Relaxed structures: NiWO4

Films of NiWO4 with (001) faces were cut to different thicknesses. Each has the bulk's composition, and bare surfaces. The in-plane lattice was held at the bulk's, and all atoms relaxed.

The (001) surface of NiWO4 (P2/c), 4.9 Å film, spin-polarized, relaxed in PBEsol (GPAW):
12
Lattice="4.5301 0 0 0 5.6266 0 0 0 17.1909" pbc="T T F"
O 1.053 3.109 6.442
O 0.798 0.319 6.505
Ni 1.83 1.717 7.426
W 0.414 4.451 7.41
O 3.277 3.843 7.855
O 3.368 0.926 8.179
O 1.153 4.701 9.012
O 1.244 1.784 9.336
W 4.107 1.175 9.781
Ni 2.691 3.91 9.765
O 3.468 2.517 10.749
O 3.723 5.307 10.686
